Trigonal Gd3Ag2Al7 from first principles

The starting structure is Materials Project mp-637182.

Method
VASP relaxed the atoms and the lattice in PBE+U, with PBE PAW potentials (Al, Ag, Gd), a 520 eV cutoff, Gaussian smearing of 0.1 eV, U = 6 eV on Gd f and 5×5×5 k-points along the computed cell's own vectors. The spins are collinear and spin–orbit coupling is left out, so no moment has an orbital part. An atom's moment is the part within a sphere round it, so the atoms' moments needn't add up to the cell's. In a test, a search of spin orders like the one below ended with antiparallel spins for three in four known antiferromagnets, and with parallel ones for seven in eight ferromagnets.

Computing times, on virtual CPUs of a shared Intel Xeon server
Method | k-points | Work | Runs | Total CPU time
PBE+U (VASP) | 5×5×5 | 1 cell of 12 atoms, relaxed | 6 | 16 h
A total includes any relaxation, mostly from another method's geometry, and further runs for band edges, spin states, other properties or references, whose cells and meshes can differ.

The PBE+U formation energy is against the pure elements, each relaxed by the same method, and has no fitted corrections. In a test on known compounds, such values lay typically 0.05 eV per atom from measured enthalpies, and over 0.18 in one case of ten. It doesn't show whether the crystal is stable against other compounds.

Structure
The crystal is trigonal (R-3m). Its 12-atom cell in fractional coordinates:
a, b, c = 5.593, 5.593, 9.404 Å; α, β, γ = 107.3°, 107.3°, 60°
Al 0.5867 0.0759 0.2494
Al 0.9241 0.4133 0.7506
Al 0.0759 0.5867 0.2494
Al 0.5867 0.5867 0.2494
Al 0.4133 0.9241 0.7506
Al 0.5 0.5 0.5
Al 0.4133 0.4133 0.7506
Ag 0.3357 0.3357 0.007
Ag 0.6643 0.6643 0.993
Gd 0.1423 0.1423 0.4268
Gd 0.8577 0.8577 0.5732
Gd 0 0 0

Spin moments in μB, in the same order of atoms:
PBE+U: −0.01 −0.01 −0.01 −0.01 −0.01 −0.02 −0.01 0.00 0.00 7.02 7.02 6.97

Results
Net spin moment of the 12-atom cell: PBE+U gives 22.26 μB
Formation energy: PBE+U gives −0.446 eV/atom
Volume: PBE+U gives 19.94 Å³ per atom

In PBE+U the state given has parallel spins, and no gap or one of under 0.1 eV. Its spins started with sizes of 7 μB on Gd. The crystal was first relaxed from a start with parallel spins, and two other patterns of signs were then tried at that geometry. The first state is the one given. The nearest other had antiparallel spins that cancel, and lay 9 meV per atom of Gd above it. So small a difference leaves the true order open. The relaxation kept the symmetry of the atoms and their starting spins. Any distortions of under 0.02 Å were then averaged out.

Experiment
The measured lattice constant a is 5.5668 Å (Crystallography Open Database entry 1509774, 2004), while PBE+U gives 5.593 Å. The measured lattice constant c is 26.382 Å (Crystallography Open Database entry 1509774, 2004), while PBE+U gives 26.497 Å.